Relaxed structures: WMoO6

Biaxial strain was applied to WMoO6 in the (001) plane. Positive strain is tensile. Indices refer to the conventional cell of the ordered crystal (P21/m). On the tetragonal axes of the simpler crystal in which Mo and W aren't told apart, (001) is of the type {101}. The atoms and the rest of the lattice relaxed, so that the only stress is the imposed one.

WMoO6 (P21/m), +1% biaxial strain in the (001) plane, relaxed in PBE (VASP):
{"group": "P2_1/m", "cell": {"a": 6.64, "b": 5.383, "c": 6.771, "beta": 104.92}, "sites": [["Mo", "2e", 0.3374, 0.75, 0.0871], ["O", "2b", 0.5, 0, 0], ["O", "2c", 0, 0, 0.5], ["O", "2e", 0.1266, 0.75, 0.8758], ["O", "2e", 0.3787, 0.25, 0.621], ["O", "4f", 0.2473, 0.5003, 0.2461], ["W", "2e", 0.1621, 0.25, 0.4096]]}

WMoO6 (P21/m), +2% biaxial strain in the (001) plane, relaxed in PBE (VASP):
{"group": "P2_1/m", "cell": {"a": 6.576, "b": 5.436, "c": 6.839, "beta": 104.51}, "sites": [["Mo", "2e", 0.3375, 0.75, 0.0883], ["O", "2b", 0.5, 0, 0], ["O", "2c", 0, 0, 0.5], ["O", "2e", 0.1265, 0.75, 0.8796], ["O", "2e", 0.3788, 0.25, 0.6174], ["O", "4f", 0.2473, 0.5003, 0.2463], ["W", "2e", 0.162, 0.25, 0.4086]]}

WMoO6 (P21/m), +3% biaxial strain in the (001) plane, relaxed in PBE (VASP):
{"group": "P2_1/m", "cell": {"a": 6.517, "b": 5.489, "c": 6.908, "beta": 103.95}, "sites": [["Mo", "2e", 0.3372, 0.75, 0.0892], ["O", "2b", 0.5, 0, 0], ["O", "2c", 0, 0, 0.5], ["O", "2e", 0.1265, 0.75, 0.8838], ["O", "2e", 0.3789, 0.25, 0.6131], ["O", "4f", 0.2473, 0.5002, 0.2464], ["W", "2e", 0.1621, 0.25, 0.4077]]}

WMoO6 (P21/m), +3% biaxial strain in the (001) plane, other dimensions held, relaxed in PBE (VASP):
{"group": "P2_1/m", "cell": {"a": 6.721, "b": 5.489, "c": 6.908, "beta": 105.63}, "sites": [["Mo", "2e", 0.3415, 0.75, 0.092], ["O", "2b", 0.5, 0, 0], ["O", "2c", 0, 0, 0.5], ["O", "2e", 0.1313, 0.75, 0.8835], ["O", "2e", 0.3734, 0.25, 0.6152], ["O", "4f", 0.2477, 0.0001, 0.2472], ["W", "2e", 0.1582, 0.25, 0.406]]}
